Tetragonal HfTiAgCu from first principles

HfTiAgCu was modelled from HfTiAuCu (P4mm) by replacing Au by Ag.

Our DFT code relaxed the cell in r2SCAN, with our DFT code's soft PAW datasets, plane waves to 500 eV, Gaussian smearing of 0.1 eV. A copy was also relaxed with PBEsol (our DFT code).

Computing times, on virtual CPUs of a shared AMD EPYC server
Method | k-points | One run
r2SCAN (our DFT code) | 11×11×6 | 52 s on 1 CPU
PBEsol (our DFT code) | 11×11×6 | 36 s on 1 CPU
MS2 (GPAW) | 11×11×6 | not given
mBEEF (VASP) | 11×11×6 | not given
HSE06 (our DFT code) | 9×9×5 | 36 s on 4 CPUs
HISS (our DFT code) | 9×9×5 | 47 s on 4 CPUs
One run is the wall time to compute the 4-atom cell from scratch, at fixed geometry with those k-points, plus any analysis of its bands, orbitals and charges, which differs between methods.

The plasma energy is the unscreened one, from the bands' slopes on the Fermi surface, which was sampled on a fine grid of its own, and not on the k-mesh. It is not the plasmon's energy, which is shifted by transitions between bands. Among metals that have been measured, Drude fits to optical data mostly come within 10% of such values for simple and noble metals. They are up to about 40% lower for transition metals and their compounds, and lower still for strongly correlated ones. The mean over directions is a root mean square. Spin-orbit coupling can matter with Hf: in tests on metals with 5d elements, it lowered the plasma energy by 5% typically and 17% at most. The resistivity is only the part that phonons cause in a perfect, ordered crystal, by the Boltzmann equation with harmonic phonons and no thermal expansion. In tests, half of 74 compounds measured 1.1 to 2 times r2SCAN's value, or 1.2 to 2.1 times PBEsol's, in part from their defects. A quarter measured more, carbides often several times as much, and a few about a third less than was computed. Spin-orbit coupling is left out, and can matter with Hf: in tests with Ta, W, Re, Ir and Pt, leaving it out put the resistivity 4 to 36% low. The mean over directions is the inverse of the mean conductivity, and is near a polycrystal's value.

{"space_group": "P4mm (No. 99)", "abc_angstrom": [3.276, 3.276, 6.244], "angles": [90, 90, 90], "sites": [["Ti", "1b", 0.5, 0.5, 0.2863], ["Cu", "1b", 0.5, 0.5, 0.7588], ["Hf", "1a", 0, 0, 0.999], ["Ag", "1a", 0, 0, 0.5317]]}

Property | Method and value
Formation energy (eV/atom) | r2SCAN gives −0.091, PBEsol gives −0.115
Volume per atom (Å³) | r2SCAN gives 16.75, PBEsol gives 16.36
Resistivity from phonons at 300 K (mean over directions), in μΩ cm | r2SCAN gives 19.3, PBEsol gives 16.4
Drude plasma energy (mean over directions), in eV | r2SCAN gives 4.18, PBEsol gives 4.33

It has no band gap in r2SCAN, and the states at the Fermi level are mainly Ti d and Hf d. It has none in HSE06 or HISS either.

At 0 K, r2SCAN finds no imaginary vibration in a supercell of 128 atoms.